Relaxed structures: Al4AsSb3

A uniaxial stress strained Al4AsSb3 along [100]. Positive strain is tensile. Indices refer to the conventional cell of the ordered crystal (P-4m2). The atoms and the rest of the lattice relaxed, so that the only stress is the imposed one.

Al4AsSb3 (P-4m2), relaxed in r2SCAN (VASP):
{"group": "P-4m2", "cell": {"a": 4.287, "c": 12.095}, "sites": [["Al", "2g", 0, 0.5, 0.1301], ["Al", "2g", 0, 0.5, 0.6106], ["As", "1c", 0.5, 0.5, 0.5], ["Sb", "1b", 0.5, 0.5, 0], ["Sb", "2e", 0, 0, 0.2598]]}

Al4AsSb3 (P-4m2), relaxed in TPSS (VASP):
{"group": "P-4m2", "cell": {"a": 4.306, "c": 12.14}, "sites": [["Al", "2g", 0, 0.5, 0.13], ["Al", "2g", 0, 0.5, 0.6108], ["As", "1c", 0.5, 0.5, 0.5], ["Sb", "1b", 0.5, 0.5, 0], ["Sb", "2e", 0, 0, 0.2597]]}

Al4AsSb3 (P-4m2), relaxed in LDA (SIESTA):
{"group": "P-4m2", "cell": {"a": 4.252, "c": 11.977}, "sites": [["Al", "2g", 0, 0.5, 0.1299], ["Al", "2g", 0, 0.5, 0.611], ["As", "1c", 0.5, 0.5, 0.5], ["Sb", "1b", 0.5, 0.5, 0], ["Sb", "2e", 0, 0, 0.2596]]}

Al4AsSb3 (P-4m2), -2% uniaxial strain along [100], relaxed in r2SCAN (VASP):
{"group": "Pmm2", "cell": {"a": 4.201, "b": 4.289, "c": 12.205}, "sites": [["Al", "1b", 0, 0.5, 0.1308], ["Al", "1b", 0, 0.5, 0.6114], ["Al", "1c", 0.5, 0, 0.39], ["Al", "1c", 0.5, 0, 0.8708], ["As", "1d", 0.5, 0.5, 0.4993], ["Sb", "1a", 0, 0, 0.2588], ["Sb", "1a", 0, 0, 0.7396], ["Sb", "1d", 0.5, 0.5, 0.9992]]}

Al4AsSb3 (P-4m2), -2% uniaxial strain along [100], relaxed in PBEsol (VASP):
{"group": "Pmm2", "cell": {"a": 4.196, "b": 4.285, "c": 12.177}, "sites": [["Al", "1b", 0, 0.5, 0.1308], ["Al", "1b", 0, 0.5, 0.6115], ["Al", "1c", 0.5, 0, 0.3901], ["Al", "1c", 0.5, 0, 0.8709], ["As", "1d", 0.5, 0.5, 0.4992], ["Sb", "1a", 0, 0, 0.2588], ["Sb", "1a", 0, 0, 0.7396], ["Sb", "1d", 0.5, 0.5, 0.9992]]}

Al4AsSb3 (P-4m2), -2% uniaxial strain along [100], relaxed in TPSS (VASP):
{"group": "Pmm2", "cell": {"a": 4.22, "b": 4.309, "c": 12.253}, "sites": [["Al", "1b", 0, 0.5, 0.1307], ["Al", "1b", 0, 0.5, 0.6116], ["Al", "1c", 0.5, 0, 0.3898], ["Al", "1c", 0.5, 0, 0.8709], ["As", "1d", 0.5, 0.5, 0.4993], ["Sb", "1a", 0, 0, 0.2588], ["Sb", "1a", 0, 0, 0.7396], ["Sb", "1d", 0.5, 0.5, 0.9992]]}

Al4AsSb3 (P-4m2), -2% uniaxial strain along [100], relaxed in LDA (SIESTA):
{"group": "Pmm2", "cell": {"a": 4.167, "b": 4.254, "c": 12.094}, "sites": [["Al", "1b", 0, 0.5, 0.1307], ["Al", "1b", 0, 0.5, 0.6119], ["Al", "1c", 0.5, 0, 0.3896], ["Al", "1c", 0.5, 0, 0.871], ["As", "1d", 0.5, 0.5, 0.4992], ["Sb", "1a", 0, 0, 0.2585], ["Sb", "1a", 0, 0, 0.7398], ["Sb", "1d", 0.5, 0.5, 0.9992]]}

Al4AsSb3 (P-4m2), -1% uniaxial strain along [100], relaxed in r2SCAN (VASP):
{"group": "Pmm2", "cell": {"a": 4.244, "b": 4.288, "c": 12.15}, "sites": [["Al", "1b", 0, 0.5, 0.1304], ["Al", "1b", 0, 0.5, 0.611], ["Al", "1c", 0.5, 0, 0.3897], ["Al", "1c", 0.5, 0, 0.8704], ["As", "1d", 0.5, 0.5, 0.4997], ["Sb", "1a", 0, 0, 0.2593], ["Sb", "1a", 0, 0, 0.7399], ["Sb", "1d", 0.5, 0.5, 0.9996]]}

Al4AsSb3 (P-4m2), -1% uniaxial strain along [100], relaxed in PBEsol (VASP):
{"group": "Pmm2", "cell": {"a": 4.239, "b": 4.283, "c": 12.119}, "sites": [["Al", "1b", 0, 0.5, 0.1304], ["Al", "1b", 0, 0.5, 0.611], ["Al", "1c", 0.5, 0, 0.3897], ["Al", "1c", 0.5, 0, 0.8704], ["As", "1d", 0.5, 0.5, 0.4996], ["Sb", "1a", 0, 0, 0.2593], ["Sb", "1a", 0, 0, 0.7399], ["Sb", "1d", 0.5, 0.5, 0.9996]]}

Al4AsSb3 (P-4m2), -1% uniaxial strain along [100], relaxed in TPSS (VASP):
{"group": "Pmm2", "cell": {"a": 4.263, "b": 4.307, "c": 12.197}, "sites": [["Al", "1b", 0, 0.5, 0.1304], ["Al", "1b", 0, 0.5, 0.6112], ["Al", "1c", 0.5, 0, 0.3895], ["Al", "1c", 0.5, 0, 0.8704], ["As", "1d", 0.5, 0.5, 0.4996], ["Sb", "1a", 0, 0, 0.2592], ["Sb", "1a", 0, 0, 0.74], ["Sb", "1d", 0.5, 0.5, 0.9996]]}

Al4AsSb3 (P-4m2), -1% uniaxial strain along [100], relaxed in LDA (SIESTA):
{"group": "Pmm2", "cell": {"a": 4.209, "b": 4.253, "c": 12.036}, "sites": [["Al", "1b", 0, 0.5, 0.1303], ["Al", "1b", 0, 0.5, 0.6115], ["Al", "1c", 0.5, 0, 0.3893], ["Al", "1c", 0.5, 0, 0.8705], ["As", "1d", 0.5, 0.5, 0.4996], ["Sb", "1a", 0, 0, 0.259], ["Sb", "1a", 0, 0, 0.7401], ["Sb", "1d", 0.5, 0.5, 0.9996]]}

Al4AsSb3 (P-4m2), +1% uniaxial strain along [100], relaxed in r2SCAN (VASP):
{"group": "Pmm2", "cell": {"a": 4.285, "b": 4.329, "c": 12.038}, "sites": [["Al", "1b", 0, 0.5, 0.1305], ["Al", "1b", 0, 0.5, 0.6109], ["Al", "1c", 0.5, 0, 0.3898], ["Al", "1c", 0.5, 0, 0.8703], ["As", "1d", 0.5, 0.5, 0.4997], ["Sb", "1a", 0, 0, 0.2595], ["Sb", "1a", 0, 0, 0.7397], ["Sb", "1d", 0.5, 0.5, 0.9996]]}

Al4AsSb3 (P-4m2), +1% uniaxial strain along [100], relaxed in PBEsol (VASP):
{"group": "Pmm2", "cell": {"a": 4.28, "b": 4.324, "c": 12.0}, "sites": [["Al", "1b", 0, 0.5, 0.1305], ["Al", "1b", 0, 0.5, 0.6108], ["Al", "1c", 0.5, 0, 0.3899], ["Al", "1c", 0.5, 0, 0.8703], ["As", "1d", 0.5, 0.5, 0.4996], ["Sb", "1a", 0, 0, 0.2595], ["Sb", "1a", 0, 0, 0.7397], ["Sb", "1d", 0.5, 0.5, 0.9996]]}

Al4AsSb3 (P-4m2), +1% uniaxial strain along [100], relaxed in TPSS (VASP):
{"group": "Pmm2", "cell": {"a": 4.305, "b": 4.349, "c": 12.082}, "sites": [["Al", "1b", 0, 0.5, 0.1305], ["Al", "1b", 0, 0.5, 0.611], ["Al", "1c", 0.5, 0, 0.3897], ["Al", "1c", 0.5, 0, 0.8703], ["As", "1d", 0.5, 0.5, 0.4997], ["Sb", "1a", 0, 0, 0.2594], ["Sb", "1a", 0, 0, 0.7398], ["Sb", "1d", 0.5, 0.5, 0.9996]]}

Al4AsSb3 (P-4m2), +1% uniaxial strain along [100], relaxed in LDA (SIESTA):
{"group": "Pmm2", "cell": {"a": 4.251, "b": 4.294, "c": 11.917}, "sites": [["Al", "1b", 0, 0.5, 0.1304], ["Al", "1b", 0, 0.5, 0.6113], ["Al", "1c", 0.5, 0, 0.3894], ["Al", "1c", 0.5, 0, 0.8704], ["As", "1d", 0.5, 0.5, 0.4996], ["Sb", "1a", 0, 0, 0.2592], ["Sb", "1a", 0, 0, 0.7399], ["Sb", "1d", 0.5, 0.5, 0.9996]]}

Al4AsSb3 (P-4m2), +2% uniaxial strain along [100], relaxed in r2SCAN (VASP):
{"group": "Pmm2", "cell": {"a": 4.284, "b": 4.372, "c": 11.98}, "sites": [["Al", "1b", 0, 0.5, 0.1309], ["Al", "1b", 0, 0.5, 0.6111], ["Al", "1c", 0.5, 0, 0.3902], ["Al", "1c", 0.5, 0, 0.8706], ["As", "1d", 0.5, 0.5, 0.4993], ["Sb", "1a", 0, 0, 0.2592], ["Sb", "1a", 0, 0, 0.7393], ["Sb", "1d", 0.5, 0.5, 0.9993]]}

Al4AsSb3 (P-4m2), +2% uniaxial strain along [100], relaxed in PBEsol (VASP):
{"group": "Pmm2", "cell": {"a": 4.279, "b": 4.367, "c": 11.938}, "sites": [["Al", "1b", 0, 0.5, 0.131], ["Al", "1b", 0, 0.5, 0.6111], ["Al", "1c", 0.5, 0, 0.3904], ["Al", "1c", 0.5, 0, 0.8707], ["As", "1d", 0.5, 0.5, 0.4992], ["Sb", "1a", 0, 0, 0.2592], ["Sb", "1a", 0, 0, 0.7392], ["Sb", "1d", 0.5, 0.5, 0.9992]]}

Al4AsSb3 (P-4m2), +2% uniaxial strain along [100], relaxed in TPSS (VASP):
{"group": "Pmm2", "cell": {"a": 4.304, "b": 4.392, "c": 12.022}, "sites": [["Al", "1b", 0, 0.5, 0.1309], ["Al", "1b", 0, 0.5, 0.6113], ["Al", "1c", 0.5, 0, 0.3901], ["Al", "1c", 0.5, 0, 0.8707], ["As", "1d", 0.5, 0.5, 0.4993], ["Sb", "1a", 0, 0, 0.2591], ["Sb", "1a", 0, 0, 0.7393], ["Sb", "1d", 0.5, 0.5, 0.9992]]}

Al4AsSb3 (P-4m2), +2% uniaxial strain along [100], relaxed in LDA (SIESTA):
{"group": "Pmm2", "cell": {"a": 4.25, "b": 4.337, "c": 11.855}, "sites": [["Al", "1b", 0, 0.5, 0.1309], ["Al", "1b", 0, 0.5, 0.6116], ["Al", "1c", 0.5, 0, 0.3899], ["Al", "1c", 0.5, 0, 0.8708], ["As", "1d", 0.5, 0.5, 0.4993], ["Sb", "1a", 0, 0, 0.2589], ["Sb", "1a", 0, 0, 0.7394], ["Sb", "1d", 0.5, 0.5, 0.9992]]}

Al4AsSb3 (P-4m2), +2% uniaxial strain along [100], other dimensions held, relaxed in r2SCAN (VASP):
{"group": "Pmm2", "cell": {"a": 4.287, "b": 4.372, "c": 12.095}, "sites": [["Al", "1b", 0, 0.5, 0.1308], ["Al", "1b", 0, 0.5, 0.6113], ["Al", "1c", 0.5, 0, 0.3899], ["Al", "1c", 0.5, 0, 0.8707], ["As", "1d", 0.5, 0.5, 0.4994], ["Sb", "1a", 0, 0, 0.2591], ["Sb", "1a", 0, 0, 0.7395], ["Sb", "1d", 0.5, 0.5, 0.9993]]}

Al4AsSb3 (P-4m2), +2% uniaxial strain along [100], other dimensions held, relaxed in PBEsol (VASP):
{"group": "Pmm2", "cell": {"a": 4.281, "b": 4.367, "c": 12.06}, "sites": [["Al", "1b", 0, 0.5, 0.1309], ["Al", "1b", 0, 0.5, 0.6113], ["Al", "1c", 0.5, 0, 0.3901], ["Al", "1c", 0.5, 0, 0.8707], ["As", "1d", 0.5, 0.5, 0.4993], ["Sb", "1a", 0, 0, 0.259], ["Sb", "1a", 0, 0, 0.7394], ["Sb", "1d", 0.5, 0.5, 0.9993]]}

Al4AsSb3 (P-4m2), +2% uniaxial strain along [100], other dimensions held, relaxed in TPSS (VASP):
{"group": "Pmm2", "cell": {"a": 4.306, "b": 4.392, "c": 12.14}, "sites": [["Al", "1b", 0, 0.5, 0.1308], ["Al", "1b", 0, 0.5, 0.6115], ["Al", "1c", 0.5, 0, 0.3898], ["Al", "1c", 0.5, 0, 0.8707], ["As", "1d", 0.5, 0.5, 0.4994], ["Sb", "1a", 0, 0, 0.259], ["Sb", "1a", 0, 0, 0.7395], ["Sb", "1d", 0.5, 0.5, 0.9993]]}

Al4AsSb3 (P-4m2), +2% uniaxial strain along [100], other dimensions held, relaxed in LDA (SIESTA):
{"group": "Pmm2", "cell": {"a": 4.252, "b": 4.337, "c": 11.977}, "sites": [["Al", "1b", 0, 0.5, 0.1307], ["Al", "1b", 0, 0.5, 0.6118], ["Al", "1c", 0.5, 0, 0.3896], ["Al", "1c", 0.5, 0, 0.8708], ["As", "1d", 0.5, 0.5, 0.4993], ["Sb", "1a", 0, 0, 0.2588], ["Sb", "1a", 0, 0, 0.7397], ["Sb", "1d", 0.5, 0.5, 0.9993]]}
